Relaxed structures: BaFeRhO6

Hydrostatic pressure was applied to BaFeRhO6. The atoms and the lattice relaxed at each pressure.

BaFeRhO6 (P312), spin-polarized, relaxed in BLYP (VASP) (doubtful):
{"group": "P312", "cell": {"a": 5.205, "c": 5.718}, "sites": [["Ba", "1a", 0, 0, 0], ["Fe", "1d", "1/3", "2/3", 0.5], ["O", "6l", 0.0137, 0.3994, 0.6867], ["Rh", "1f", "2/3", "1/3", 0.5]]}

BaFeRhO6 (P312), spin-polarized, relaxed in r2SCAN (our DFT code) (doubtful):
{"group": "P312", "cell": {"a": 5.046, "c": 5.793}, "sites": [["Ba", "1a", 0, 0, 0], ["Fe", "1d", "1/3", "2/3", 0.5], ["O", "6l", 0.0149, 0.3836, 0.6787], ["Rh", "1f", "2/3", "1/3", 0.5]]}

BaFeRhO6 (P312), spin-polarized, relaxed in r2SCAN-L (VASP) (doubtful):
{"group": "P312", "cell": {"a": 5.111, "c": 5.614}, "sites": [["Ba", "1a", 0, 0, 0], ["Fe", "1d", "1/3", "2/3", 0.5], ["O", "6l", 0.0145, 0.3996, 0.6888], ["Rh", "1f", "2/3", "1/3", 0.5]]}

BaFeRhO6 (P312), spin-polarized, relaxed in LDA (SIESTA):
{"group": "P312", "cell": {"a": 5.044, "c": 5.451}, "sites": [["Ba", "1a", 0, 0, 0], ["Fe", "1d", "1/3", "2/3", 0.5], ["O", "6l", 0.0151, 0.4028, 0.6914], ["Rh", "1f", "2/3", "1/3", 0.5]]}

BaFeRhO6 (P312), at 1.5 GPa, spin-polarized, relaxed in PBEsol (our DFT code) (doubtful):
{"group": "P312", "cell": {"a": 5.061, "c": 5.484}, "sites": [["Ba", "1a", 0, 0, 0], ["Fe", "1d", "1/3", "2/3", 0.5], ["O", "6l", 0.0143, 0.4004, 0.6903], ["Rh", "1f", "2/3", "1/3", 0.5]]}

BaFeRhO6 (P312), at 1.5 GPa, spin-polarized, relaxed in BLYP (VASP) (doubtful):
{"group": "P312", "cell": {"a": 5.188, "c": 5.653}, "sites": [["Ba", "1a", 0, 0, 0], ["Fe", "1d", "1/3", "2/3", 0.5], ["O", "6l", 0.0137, 0.3997, 0.6888], ["Rh", "1f", "2/3", "1/3", 0.5]]}

BaFeRhO6 (P312), at 1.5 GPa, spin-polarized, relaxed in r2SCAN (our DFT code) (doubtful):
{"group": "P312", "cell": {"a": 5.03, "c": 5.749}, "sites": [["Ba", "1a", 0, 0, 0], ["Fe", "1d", "1/3", "2/3", 0.5], ["O", "6l", 0.0149, 0.3835, 0.6802], ["Rh", "1f", "2/3", "1/3", 0.5]]}

BaFeRhO6 (P312), at 1.5 GPa, spin-polarized, relaxed in r2SCAN-L (VASP) (doubtful):
{"group": "P312", "cell": {"a": 5.096, "c": 5.555}, "sites": [["Ba", "1a", 0, 0, 0], ["Fe", "1d", "1/3", "2/3", 0.5], ["O", "6l", 0.0145, 0.4, 0.6908], ["Rh", "1f", "2/3", "1/3", 0.5]]}

BaFeRhO6 (P312), at 1.5 GPa, spin-polarized, relaxed in LDA (SIESTA):
{"group": "P312", "cell": {"a": 5.034, "c": 5.39}, "sites": [["Ba", "1a", 0, 0, 0], ["Fe", "1d", "1/3", "2/3", 0.5], ["O", "6l", 0.0151, 0.4036, 0.6937], ["Rh", "1f", "2/3", "1/3", 0.5]]}

BaFeRhO6 (P312), at 3 GPa, spin-polarized, relaxed in PBEsol (our DFT code) (doubtful):
{"group": "P312", "cell": {"a": 5.049, "c": 5.427}, "sites": [["Ba", "1a", 0, 0, 0], ["Fe", "1d", "1/3", "2/3", 0.5], ["O", "6l", 0.0144, 0.4011, 0.6925], ["Rh", "1f", "2/3", "1/3", 0.5]]}

BaFeRhO6 (P312), at 3 GPa, spin-polarized, relaxed in BLYP (VASP) (doubtful):
{"group": "P312", "cell": {"a": 5.172, "c": 5.592}, "sites": [["Ba", "1a", 0, 0, 0], ["Fe", "1d", "1/3", "2/3", 0.5], ["O", "6l", 0.0138, 0.4001, 0.6909], ["Rh", "1f", "2/3", "1/3", 0.5]]}

BaFeRhO6 (P312), at 3 GPa, spin-polarized, relaxed in r2SCAN-L (VASP) (doubtful):
{"group": "P312", "cell": {"a": 5.084, "c": 5.496}, "sites": [["Ba", "1a", 0, 0, 0], ["Fe", "1d", "1/3", "2/3", 0.5], ["O", "6l", 0.0145, 0.4007, 0.693], ["Rh", "1f", "2/3", "1/3", 0.5]]}

BaFeRhO6 (P312), at 3 GPa, spin-polarized, relaxed in LDA (SIESTA):
{"group": "P312", "cell": {"a": 5.025, "c": 5.332}, "sites": [["Ba", "1a", 0, 0, 0], ["Fe", "1d", "1/3", "2/3", 0.5], ["O", "6l", 0.0151, 0.4046, 0.6959], ["Rh", "1f", "2/3", "1/3", 0.5]]}

BaFeRhO6 (P312), at 4.5 GPa, spin-polarized, relaxed in PBEsol (our DFT code) (doubtful):
{"group": "P312", "cell": {"a": 5.039, "c": 5.37}, "sites": [["Ba", "1a", 0, 0, 0], ["Fe", "1d", "1/3", "2/3", 0.5], ["O", "6l", 0.0144, 0.4019, 0.6946], ["Rh", "1f", "2/3", "1/3", 0.5]]}

BaFeRhO6 (P312), at 4.5 GPa, spin-polarized, relaxed in BLYP (VASP) (doubtful):
{"group": "P312", "cell": {"a": 5.159, "c": 5.532}, "sites": [["Ba", "1a", 0, 0, 0], ["Fe", "1d", "1/3", "2/3", 0.5], ["O", "6l", 0.0138, 0.4006, 0.6929], ["Rh", "1f", "2/3", "1/3", 0.5]]}

BaFeRhO6 (P312), at 4.5 GPa, spin-polarized, relaxed in r2SCAN (our DFT code) (doubtful):
{"group": "P312", "cell": {"a": 5.043, "c": 5.496}, "sites": [["Ba", "1a", 0, 0, 0], ["Fe", "1d", "1/3", "2/3", 0.5], ["O", "6l", 0.0147, 0.4004, 0.6918], ["Rh", "1f", "2/3", "1/3", 0.5]]}

BaFeRhO6 (P312), at 4.5 GPa, spin-polarized, relaxed in r2SCAN-L (VASP) (doubtful):
{"group": "P312", "cell": {"a": 5.073, "c": 5.444}, "sites": [["Ba", "1a", 0, 0, 0], ["Fe", "1d", "1/3", "2/3", 0.5], ["O", "6l", 0.0146, 0.4014, 0.6949], ["Rh", "1f", "2/3", "1/3", 0.5]]}

BaFeRhO6 (P312), at 4.5 GPa, spin-polarized, relaxed in LDA (SIESTA):
{"group": "P312", "cell": {"a": 5.018, "c": 5.274}, "sites": [["Ba", "1a", 0, 0, 0], ["Fe", "1d", "1/3", "2/3", 0.5], ["O", "6l", 0.0151, 0.4057, 0.6983], ["Rh", "1f", "2/3", "1/3", 0.5]]}
